Relaxed structures: LiSr4B3N6

In LiSr4B3N6, a fraction x of the Sr atoms was replaced by Ba. Every composition used one cell of 14 atoms with 4 of these sites, and the atoms and the lattice relaxed.

LiSr4B3N6 (Im-3m), relaxed in HSE06 (VASP):
{"group": "Im-3m", "cell": {"a": 7.45}, "sites": [["B", "6b", 0, 0, 0.5], ["Li", "2a", 0, 0, 0], ["N", "12e", 0, 0, 0.3203], ["Sr", "8c", 0.25, 0.25, 0.25]]}

LiSr4B3N6 (Im-3m), relaxed in PBEsol (VASP):
{"group": "Im-3m", "cell": {"a": 7.396}, "sites": [["B", "6b", 0, 0, 0.5], ["Li", "2a", 0, 0, 0], ["N", "12e", 0, 0, 0.3177], ["Sr", "8c", 0.25, 0.25, 0.25]]}

LiBaSr3B3N6 (R-3m), relaxed in PBEsol (VASP):
{"group": "R-3m", "cell": {"a": 10.381, "c": 6.725}, "sites": [["B", "9e", 0, 0.5, 0], ["Ba", "3b", 0, 0, 0.5], ["Li", "3a", 0, 0, 0], ["N", "18h", 0.1105, 0.221, 0.2001], ["Sr", "9d", 0, 0.5, 0.5]]}

LiBaSr3B3N6 (R-3m), relaxed in r2SCAN (VASP):
{"group": "R-3m", "cell": {"a": 10.469, "c": 6.779}, "sites": [["B", "9e", 0, 0.5, 0], ["Ba", "3b", 0, 0, 0.5], ["Li", "3a", 0, 0, 0], ["N", "18h", 0.1106, 0.5553, 0.868], ["Sr", "9d", 0, 0.5, 0.5]]}

LiBa2Sr2B3N6 (Fmmm), unstable to distortion according to a learned potential, relaxed in PBEsol (VASP):
{"group": "Fmmm", "cell": {"a": 7.556, "b": 10.386, "c": 11.061}, "sites": [["B", "4b", 0, 0, 0.5], ["B", "8c", 0, 0.25, 0.25], ["Ba", "8d", 0.25, 0, 0.25], ["Li", "4a", 0, 0, 0], ["N", "8g", 0.179, 0, 0.5], ["N", "16m", 0, 0.1719, 0.1523], ["Sr", "8e", 0.25, 0.25, 0]]}

LiBa2Sr2B3N6 (Fmmm), unstable to distortion according to a learned potential, relaxed in r2SCAN (VASP):
{"group": "Fmmm", "cell": {"a": 7.622, "b": 10.487, "c": 11.159}, "sites": [["B", "4b", 0, 0, 0.5], ["B", "8c", 0, 0.25, 0.25], ["Ba", "8d", 0.25, 0, 0.25], ["Li", "4a", 0, 0, 0], ["N", "8g", 0.1767, 0, 0.5], ["N", "16m", 0, 0.1735, 0.1533], ["Sr", "8e", 0.25, 0.25, 0]]}

LiBa3SrB3N6 (R-3m), unstable to distortion according to a learned potential, relaxed in PBEsol (VASP):
{"group": "R-3m", "cell": {"a": 10.997, "c": 6.462}, "sites": [["B", "9e", 0, 0.5, 0], ["Ba", "9d", 0, 0.5, 0.5], ["Li", "3a", 0, 0, 0], ["N", "18h", 0.1051, 0.2102, 0.2288], ["Sr", "3b", 0, 0, 0.5]]}

LiBa3SrB3N6 (R-3m), unstable to distortion according to a learned potential, relaxed in r2SCAN (VASP):
{"group": "R-3m", "cell": {"a": 11.099, "c": 6.531}, "sites": [["B", "9e", 0, 0.5, 0], ["Ba", "9d", 0, 0.5, 0.5], ["Li", "3a", 0, 0, 0], ["N", "18h", 0.1059, 0.2117, 0.2307], ["Sr", "3b", 0, 0, 0.5]]}

LiBa4B3N6 (Im-3m), unstable to distortion according to a learned potential, relaxed in HSE06 (VASP):
{"group": "Im-3m", "cell": {"a": 7.842}, "sites": [["B", "6b", 0, 0, 0.5], ["Ba", "8c", 0.25, 0.25, 0.25], ["Li", "2a", 0, 0, 0], ["N", "12e", 0, 0, 0.3284]]}

LiBa4B3N6 (Im-3m), unstable to distortion according to a learned potential, relaxed in PBEsol (VASP):
{"group": "Im-3m", "cell": {"a": 7.771}, "sites": [["B", "6b", 0, 0, 0.5], ["Ba", "8c", 0.25, 0.25, 0.25], ["Li", "2a", 0, 0, 0], ["N", "12e", 0, 0, 0.3257]]}
